Relaxed structures: IrGeP

Films of IrGeP were cut with (010), (100) or (110) faces. Each has the bulk's composition, and bare surfaces. Indices refer to the conventional cell of the ordered crystal (Pmn21). The in-plane lattice was held at the bulk's, and all atoms relaxed.

IrGeP (Pmn21), relaxed in GAM (VASP):
{"group": "Pmn2_1", "cell": {"a": 2.88, "b": 5.446, "c": 6.132}, "sites": [["Ge", "2a", 0, 0.5951, 0.6248], ["Ir", "2a", 0, 0.7816, 0.0021], ["P", "2a", 0, 0.92, 0.3668]]}

IrGeP (Pmn21), relaxed in r2SCAN+SOC (our DFT code):
{"group": "Pmn2_1", "cell": {"a": 2.908, "b": 5.385, "c": 6.098}, "sites": [["Ge", "2a", 0, 0.59, 0.6271], ["Ir", "2a", 0, 0.7735, 0.9995], ["P", "2a", 0, 0.9185, 0.3672]]}

IrGeP (Pmn21), relaxed in HSE06 (our DFT code):
{"group": "Pmn2_1", "cell": {"a": 2.876, "b": 5.38, "c": 6.085}, "sites": [["Ge", "2a", 0, 0.5905, 0.6275], ["Ir", "2a", 0, 0.7734, 0.9993], ["P", "2a", 0, 0.9182, 0.367]]}

IrGeP (Pmn21), relaxed in HISS (our DFT code):
{"group": "Pmn2_1", "cell": {"a": 2.863, "b": 5.354, "c": 6.063}, "sites": [["Ge", "2a", 0, 0.591, 0.6267], ["Ir", "2a", 0, 0.7729, 0.9989], ["P", "2a", 0, 0.9182, 0.3681]]}

The (010) surface of IrGeP (Pmn21), 10.8 Å film, relaxed in r2SCAN (our DFT code):
12
Lattice="6.1013 0 0 0 2.9046 0 0 0 22.7986" pbc="T T F"
Ge 2.219 0 6.513
Ir 0.006 0 7.641
P 3.855 0 8.245
P 0.847 1.452 9.133
Ir 3.061 1.452 9.93
Ge 5.341 1.452 10.908
Ge 2.291 0 11.89
Ir 0.01 0 12.868
P 3.897 0 13.665
P 0.804 1.452 14.554
Ir 3.057 1.452 15.158
Ge 5.27 1.452 16.285

The (010) surface of IrGeP (Pmn21), 10.8 Å film, relaxed in PBEsol (our DFT code):
12
Lattice="6.0793 0 0 0 2.8758 0 0 0 22.7986" pbc="T T F"
Ge 2.198 0 6.526
Ir 6.074 0 7.642
P 3.848 0 8.24
P 0.86 1.438 9.14
Ir 3.051 1.438 9.928
Ge 5.323 1.438 10.905
Ge 2.283 0 11.894
Ir 0.011 0 12.87
P 3.899 0 13.658
P 0.808 1.438 14.558
Ir 3.034 1.438 15.157
Ge 5.238 1.438 16.273

The (010) surface of IrGeP (Pmn21), 10.8 Å film, relaxed in GAM (VASP):
12
Lattice="6.1337 0 0 0 2.8814 0 0 0 22.7986" pbc="T T F"
Ge 2.243 0 6.469
Ir 6.102 0 7.643
P 3.863 0 8.208
P 0.87 1.441 9.093
Ir 3.065 1.441 9.86
Ge 5.4 1.441 10.867
Ge 2.333 0 11.932
Ir 6.132 0 12.939
P 3.937 0 13.706
P 0.797 1.441 14.591
Ir 3.035 1.441 15.155
Ge 5.31 1.441 16.329

The (010) surface of IrGeP (Pmn21), 10.8 Å film, relaxed in HSE06 (our DFT code):
12
Lattice="6.0843 0 0 0 2.8759 0 0 0 22.7986" pbc="T T F"
Ge 2.217 0 6.526
Ir 0 0 7.636
P 3.843 0 8.252
P 0.847 1.438 9.133
Ir 3.053 1.438 9.932
Ge 5.326 1.438 10.902
Ge 2.284 0 11.896
Ir 0.011 0 12.866
P 3.89 0 13.666
P 0.801 1.438 14.546
Ir 3.042 1.438 15.163
Ge 5.259 1.438 16.272

The (010) surface of IrGeP (Pmn21), 10.8 Å film, relaxed in HISS (our DFT code):
12
Lattice="6.0631 0 0 0 2.862 0 0 0 22.7986" pbc="T T F"
Ge 2.225 0 6.55
Ir 0.002 0 7.642
P 3.825 0 8.271
P 0.832 1.431 9.142
Ir 3.041 1.431 9.942
Ge 5.308 1.431 10.903
Ge 2.277 0 11.896
Ir 0.01 0 12.857
P 3.863 0 13.657
P 0.794 1.431 14.528
Ir 3.033 1.431 15.157
Ge 5.257 1.431 16.249

The (100) surface of IrGeP (Pmn21), 10.1 Å film, relaxed in r2SCAN (our DFT code):
21
Lattice="5.3886 0 0 0 6.1013 0 0 0 21.6274" pbc="T T F"
P 0.439 3.939 6.431
Ge 2.18 2.223 6.504
Ir 1.242 6.038 6.556
P 4.982 0.827 7.829
Ir 4.173 3.044 7.893
Ge 3.158 5.322 7.873
P 0.44 3.866 9.347
Ir 1.202 0.015 9.388
Ge 2.223 2.288 9.369
P 4.937 0.822 10.814
Ir 4.178 3.052 10.814
Ge 3.175 5.33 10.814
Ir 1.202 0.015 12.239
Ge 2.223 2.288 12.258
P 0.44 3.866 12.28
Ir 4.173 3.044 13.734
P 4.982 0.827 13.798
Ge 3.158 5.322 13.755
Ge 2.18 2.223 15.123
Ir 1.242 6.038 15.072
P 0.439 3.939 15.196

The (100) surface of IrGeP (Pmn21), 10.1 Å film, relaxed in PBEsol (our DFT code):
21
Lattice="5.3857 0 0 0 6.0793 0 0 0 21.6274" pbc="T T F"
P 0.445 3.93 6.508
Ge 2.188 2.205 6.556
Ir 1.234 6.024 6.597
P 4.969 0.836 7.865
Ir 4.171 3.03 7.93
Ge 3.159 5.299 7.891
Ir 1.196 0.008 9.405
Ge 2.22 2.271 9.383
P 0.448 3.863 9.36
P 4.924 0.826 10.814
Ir 4.18 3.037 10.814
Ge 3.172 5.304 10.814
Ir 1.196 0.008 12.222
Ge 2.22 2.271 12.244
P 0.448 3.863 12.268
Ir 4.171 3.03 13.698
Ge 3.159 5.299 13.736
P 4.969 0.836 13.762
Ir 1.234 6.024 15.03
Ge 2.188 2.205 15.071
P 0.445 3.93 15.119

The (100) surface of IrGeP (Pmn21), 10.1 Å film, relaxed in GAM (VASP):
21
Lattice="5.4467 0 0 0 6.1337 0 0 0 21.6274" pbc="T T F"
Ge 2.156 2.241 6.517
P 0.455 3.937 6.498
Ir 1.214 6.029 6.578
P 5.055 0.84 7.848
Ir 4.276 3.042 7.917
Ge 3.223 5.379 7.892
P 0.44 3.895 9.349
Ir 1.165 0.004 9.397
Ge 2.225 2.327 9.366
P 5.001 0.839 10.814
Ir 4.278 3.059 10.814
Ge 3.235 5.384 10.814
Ir 1.165 0.004 12.23
Ge 2.225 2.327 12.261
P 0.44 3.895 12.279
Ir 4.276 3.042 13.711
Ge 3.223 5.379 13.735
P 5.055 0.84 13.78
Ir 1.214 6.029 15.05
Ge 2.156 2.241 15.11
P 0.455 3.937 15.129

The (100) surface of IrGeP (Pmn21), 10.1 Å film, relaxed in HSE06 (our DFT code):
21
Lattice="5.379 0 0 0 6.0843 0 0 0 21.6274" pbc="T T F"
Ge 2.181 2.228 6.536
P 0.421 3.939 6.471
Ir 1.236 6.02 6.584
P 4.978 0.822 7.868
Ir 4.162 3.036 7.923
Ge 3.153 5.302 7.915
Ir 1.205 0.013 9.4
Ge 2.219 2.275 9.383
P 0.444 3.853 9.355
P 4.928 0.819 10.814
Ir 4.172 3.043 10.814
Ge 3.176 5.31 10.814
Ir 1.205 0.013 12.227
Ge 2.219 2.275 12.245
P 0.444 3.853 12.272
Ir 4.162 3.036 13.705
Ge 3.153 5.302 13.713
P 4.978 0.822 13.759
Ir 1.236 6.02 15.044
Ge 2.181 2.228 15.092
P 0.421 3.939 15.157

The (100) surface of IrGeP (Pmn21), 10.1 Å film, relaxed in HISS (our DFT code):
21
Lattice="5.3544 0 0 0 6.0631 0 0 0 21.6274" pbc="T T F"
P 0.427 3.915 6.489
Ge 2.165 2.226 6.553
Ir 1.234 5.993 6.59
P 4.957 0.808 7.879
Ir 4.135 3.028 7.93
Ge 3.142 5.289 7.937
Ir 1.204 0.019 9.403
Ge 2.204 2.275 9.39
P 0.44 3.835 9.36
P 4.907 0.813 10.814
Ir 4.148 3.038 10.814
Ge 3.167 5.299 10.814
Ir 1.204 0.019 12.224
Ge 2.204 2.275 12.237
P 0.44 3.835 12.268
P 4.957 0.808 13.749
Ir 4.135 3.028 13.697
Ge 3.142 5.289 13.69
Ir 1.234 5.993 15.038
Ge 2.165 2.226 15.074
P 0.427 3.915 15.138

The (110) surface of IrGeP (Pmn21), 10.1 Å film, relaxed in r2SCAN (our DFT code):
24
Lattice="6.1013 0 0 0 6.1215 0 0 0 21.4591" pbc="T T F"
P 0.815 6.011 6.41
Ge 2.236 2.969 6.685
Ir 2.932 0.631 6.964
Ir 0.024 3.936 7.031
Ge 5.27 1.512 7.092
P 3.877 4.624 7.139
P 0.853 4.473 9.039
Ge 2.296 1.434 9.126
Ir 3.093 5.115 9.341
Ir 0.005 2.316 9.537
Ge 5.365 6.074 9.798
P 3.891 3.016 9.892
P 0.84 3.116 11.567
Ge 2.314 0.057 11.661
Ir 3.056 3.815 11.922
Ir 0.043 1.016 12.118
Ge 5.347 4.698 12.333
P 3.903 1.658 12.42
P 0.827 1.507 14.32
Ir 3.075 2.195 14.428
Ge 2.219 4.619 14.367
Ir 5.983 5.5 14.495
Ge 5.286 3.162 14.775
P 3.866 0.121 15.049

The (110) surface of IrGeP (Pmn21), 10.1 Å film, relaxed in PBEsol (our DFT code):
24
Lattice="6.0793 0 0 0 6.1054 0 0 0 21.4591" pbc="T T F"
P 0.821 5.959 6.479
Ge 2.222 2.922 6.725
Ir 2.924 0.588 7
Ge 5.239 1.49 7.112
Ir 0.015 3.889 7.064
P 3.872 4.579 7.16
P 0.863 4.451 9.062
Ge 2.281 1.411 9.158
Ir 3.08 5.085 9.352
Ir 0.004 2.305 9.546
Ge 5.34 6.053 9.794
P 3.887 2.994 9.895
P 0.848 3.121 11.564
Ge 2.3 0.062 11.665
Ir 3.043 3.811 11.913
Ir 0.04 1.03 12.108
Ge 5.321 4.704 12.301
P 3.902 1.665 12.398
P 0.832 1.536 14.3
Ge 2.199 4.625 14.348
Ir 3.055 2.226 14.395
Ir 5.964 5.527 14.46
Ge 5.261 3.193 14.734
P 3.86 0.157 14.98

The (110) surface of IrGeP (Pmn21), 10.1 Å film, relaxed in GAM (VASP):
24
Lattice="6.1337 0 0 0 6.1621 0 0 0 21.4591" pbc="T T F"
P 0.833 6.011 6.401
Ge 2.26 2.992 6.771
Ir 2.924 0.554 6.967
Ir 6.124 3.98 7.049
Ge 5.327 1.437 7.082
P 3.897 4.644 7.134
P 0.866 4.45 9.043
Ge 2.325 1.448 9.149
Ir 3.086 5.072 9.31
Ir 6.119 2.352 9.554
Ge 5.414 6.07 9.785
P 3.914 3.017 9.92
P 0.847 3.155 11.54
Ge 2.347 0.101 11.674
Ir 3.052 3.82 11.905
Ir 0.019 1.1 12.149
Ge 5.392 4.724 12.31
P 3.933 1.721 12.416
P 0.83 1.528 14.325
Ir 3.058 2.191 14.41
Ge 2.26 4.735 14.377
Ir 5.99 5.618 14.492
Ge 5.327 3.18 14.689
P 3.9 0.161 15.059

The (110) surface of IrGeP (Pmn21), 10.1 Å film, relaxed in r2SCAN+SOC (our DFT code):
24
Lattice="6.0979 0 0 0 6.1208 0 0 0 21.4591" pbc="T T F"
P 0.817 6.011 6.407
Ge 2.237 2.965 6.678
Ir 2.933 0.629 6.96
Ir 0.026 3.935 7.025
Ge 5.269 1.515 7.088
P 3.878 4.623 7.14
P 0.85 4.475 9.036
Ge 2.292 1.436 9.123
Ir 3.09 5.117 9.341
Ir 0.004 2.319 9.535
Ge 5.36 6.075 9.799
P 3.886 3.016 9.892
P 0.837 3.114 11.567
Ge 2.311 0.055 11.66
Ir 3.052 3.811 11.924
Ir 0.041 1.013 12.118
Ge 5.341 4.695 12.336
P 3.899 1.655 12.423
P 0.829 1.507 14.32
Ir 3.075 2.195 14.434
Ge 2.22 4.616 14.371
Ir 5.982 5.501 14.5
Ge 5.286 3.165 14.781
P 3.866 0.12 15.052

The (110) surface of IrGeP (Pmn21), 10.1 Å film, relaxed in HSE06 (our DFT code):
24
Lattice="6.0843 0 0 0 6.0996 0 0 0 21.4591" pbc="T T F"
P 0.816 5.955 6.46
Ge 2.226 2.93 6.741
Ir 2.929 0.591 6.992
Ir 0.021 3.885 7.062
Ge 5.254 1.465 7.151
P 3.869 4.577 7.179
Ge 2.292 1.417 9.146
P 0.85 4.446 9.058
Ir 3.084 5.091 9.356
Ir 0.009 2.299 9.541
Ge 5.343 6.041 9.8
P 3.881 2.993 9.899
P 0.838 3.116 11.561
Ge 2.301 0.068 11.659
Ir 3.051 3.81 11.918
Ir 0.042 1.018 12.103
Ge 5.334 4.692 12.313
P 3.892 1.663 12.401
P 0.827 1.532 14.28
Ge 2.212 4.644 14.308
Ir 3.063 2.224 14.397
Ir 5.971 5.518 14.467
Ge 5.268 3.179 14.718
P 3.858 0.154 14.999

The (110) surface of IrGeP (Pmn21), 10.1 Å film, relaxed in HISS (our DFT code):
24
Lattice="6.0631 0 0 0 6.0714 0 0 0 21.4591" pbc="T T F"
P 0.808 5.924 6.489
Ge 2.221 2.913 6.771
Ir 2.923 0.583 7.007
Ir 0.021 3.852 7.077
Ge 5.243 1.439 7.178
P 3.848 4.544 7.203
P 0.838 4.429 9.062
Ge 2.29 1.417 9.151
Ir 3.074 5.075 9.366
Ir 0.012 2.289 9.544
Ge 5.327 6.012 9.805
P 3.861 2.981 9.903
P 0.829 3.1 11.556
Ge 2.295 0.069 11.654
Ir 3.044 3.792 11.915
Ir 0.042 1.006 12.094
Ge 5.321 4.664 12.308
P 3.869 1.652 12.397
P 0.817 1.537 14.256
Ge 2.211 4.642 14.282
Ir 3.053 2.229 14.382
Ir 5.954 5.498 14.452
Ge 5.253 3.168 14.689
P 3.84 0.157 14.97
